Trigonal ZrSi5C5Sn from first principles

ZrSi5C5Sn was built from GeSi5C5Sn (P3m1; itself made from SiC by substitution) by replacing Ge by Zr.

GPAW relaxed the cell in PBEsol, with GPAW's PBE PAW data sets, plane waves to 550 eV, Gaussian smearing of 0.1 eV. A copy was also relaxed with the machine-learned potential MACE-MPA-0.

Computing times, on virtual CPUs of a shared server
Method | k-points | One run
PBEsol (GPAW) | 12×12×2 | 2.6 min on 4 CPUs
TPSS (VASP) | 12×12×2 | not given
MACE-MPA-0 | n/a | under 1 s on 1 CPU
One run is the wall time to compute the 12-atom cell from scratch, at fixed geometry with those k-points, plus any analysis of its bands, orbitals and charges, which differs between methods.

A machine-learned potential finds that this structure, once disturbed, distorts and gains at least 91 meV per atom. The density of states is a broadened average over interpolated bands, and can be 20% or more from the value at the Fermi level itself. The formation energy's elemental references include diamond-cubic C.

Property | Method and value
Formation energy (eV/atom) | PBEsol gives 0.131, MACE-MPA-0 gives 0.097
Volume per atom (Å³) | PBEsol gives 13.01, MACE-MPA-0 gives 13.15
Density of states within 0.4 eV of E_F (states/eV per atom) | PBEsol gives 0.21

It has no band gap in PBEsol, and the states at the Fermi level are mainly Zr d.

At 0 K, MACE-MPA-0 finds it unstable against strain. In PBEsol it is unstable against its elements.

The crystal is trigonal (P3m1). Its primitive cell in extended XYZ format, in Å:
12
Lattice="3.1586 0 0 -1.5793 2.7354 0 0 0 18.0757" pbc="T T T"
C 0 0 7.089
C 0 1.824 12.066
C 1.579 0.912 3.969
C 1.579 0.912 9.563
C 0 1.824 1.48
Si 0 1.824 13.944
Si 1.579 0.912 11.444
Si 0 1.824 3.359
Si 0 0 8.934
Si 0 0 0.829
Zr 0 0 16.012
Sn 1.579 0.912 6.14